Relaxed structures: CaCu4Sb2

In CaCu4Sb2, a fraction x of the Sb atoms was replaced by As. Every composition used one cell of 14 atoms with 4 of these sites, and the atoms and the lattice relaxed.

CaCu4Sb2 (P42/mnm), relaxed in PBEsol (GPAW):
{"group": "P4_2/mnm", "cell": {"a": 7.748, "c": 4.113}, "sites": [["Ca", "2a", 0, 0, 0], ["Cu", "8i", 0.088, 0.3619, 0.5], ["Sb", "4f", 0.2184, 0.7816, 0.5]]}

Ca2Cu8Sb3As (Amm2), relaxed in PBEsol (GPAW):
{"group": "Amm2", "cell": {"a": 4.053, "b": 10.992, "c": 10.728}, "sites": [["As", "2a", 0, 0, 0.2869], ["Ca", "2a", 0, 0, 0.013], ["Ca", "2b", 0.5, 0, 0.4965], ["Cu", "4d", 0, 0.2112, 0.3623], ["Cu", "4d", 0, 0.2186, 0.6334], ["Cu", "4e", 0.5, 0.1209, 0.2248], ["Cu", "4e", 0.5, 0.1507, 0.7667], ["Sb", "2a", 0, 0, 0.7278], ["Sb", "4e", 0.5, 0.2174, 0.0007]]}

CaCu4SbAs (Cmmm), relaxed in PBEsol (GPAW):
{"group": "Cmmm", "cell": {"a": 10.568, "b": 10.853, "c": 4.016}, "sites": [["As", "4g", 0.2192, 0.5, 0], ["Ca", "2a", 0, 0, 0], ["Ca", "2c", 0, 0.5, 0.5], ["Cu", "8p", 0.1357, 0.2904, 0], ["Cu", "8q", 0.2281, 0.1287, 0.5], ["Sb", "4j", 0, 0.2178, 0.5]]}

Ca2Cu8SbAs3 (Amm2), relaxed in PBEsol (GPAW):
{"group": "Amm2", "cell": {"a": 3.944, "b": 10.567, "c": 10.652}, "sites": [["As", "2a", 0, 0, 0.2818], ["As", "4e", 0.5, 0.2186, 0.0021], ["Ca", "2a", 0, 0, 0.0055], ["Ca", "2b", 0.5, 0, 0.4912], ["Cu", "4d", 0, 0.2161, 0.3702], ["Cu", "4d", 0, 0.2261, 0.6288], ["Cu", "4e", 0.5, 0.1256, 0.2139], ["Cu", "4e", 0.5, 0.1428, 0.7864], ["Sb", "2a", 0, 0, 0.7186]]}

CaCu4As2 (P42/mnm), relaxed in PBEsol (GPAW):
{"group": "P4_2/mnm", "cell": {"a": 7.4, "c": 3.897}, "sites": [["As", "4f", 0.218, 0.782, 0.5], ["Ca", "2a", 0, 0, 0], ["Cu", "8i", 0.0865, 0.3457, 0.5]]}
